Crystal record: RuPdGeSi (P21)

The starting structure is that of CoSi (P2_13), with half of the Si replaced by Ge and Co replaced by equal parts of Ru and Pd in one ordered arrangement.

How was it computed?
The geometry is from r2SCAN (VASP, 500 eV cutoff) under symmetry constraints. Values from PBEsol (GPAW) and the machine-learned potential PET-MAD-S 1.6 follow a separate relaxation.

Computing times, on virtual CPUs of a shared Intel Xeon server
Method | k-points | One run
r2SCAN (VASP) | 8×8×8 | not given
r2SCAN (GPAW) | 8×8×8 | 5.5 min on 8 CPUs
PBEsol (GPAW) | 8×8×8 | 1.8 min on 8 CPUs
PET-MAD-S 1.6 | n/a | under 1 s on 1 CPU
One run is the wall time to compute the 8-atom cell from scratch, at fixed geometry with those k-points, plus any analysis of its bands, orbitals and charges, which differs between methods.

The density of states is a broadened average over interpolated bands, and can be 20% or more from the value at the Fermi level itself.

Where are the atoms?
The crystal is monoclinic, P21 (No. 4), with a = 4.793 Å, b = 4.765 Å, c = 4.894 Å, β = 91.2°. Its sites are Si 2a (0.659, 0.157, 0.068); Ge 2a (0.150, 0.338, 0.398); Ru 2a (0.154, 0.144, 0.886); Pd 2a (0.636, 0.360, 0.607).

What is known of its stability?
At 0 K, PET-MAD-S 1.6 finds no imaginary vibration in a supercell of 64 atoms.

What does the calculation predict?
Method | Formation energy (eV/atom) | Volume per atom (Å³) | Bulk modulus (GPa) | Density of states at E_F (states/eV per atom)
r2SCAN | −0.402 | 13.97 | n/a | 0.13
PBEsol | −0.499 | 13.79 | n/a | 0.16
PET-MAD-S 1.6 | −0.454 | 13.89 | 181 | n/a

It has no band gap in r2SCAN, and the states at the Fermi level are mainly Ru d and Pd d.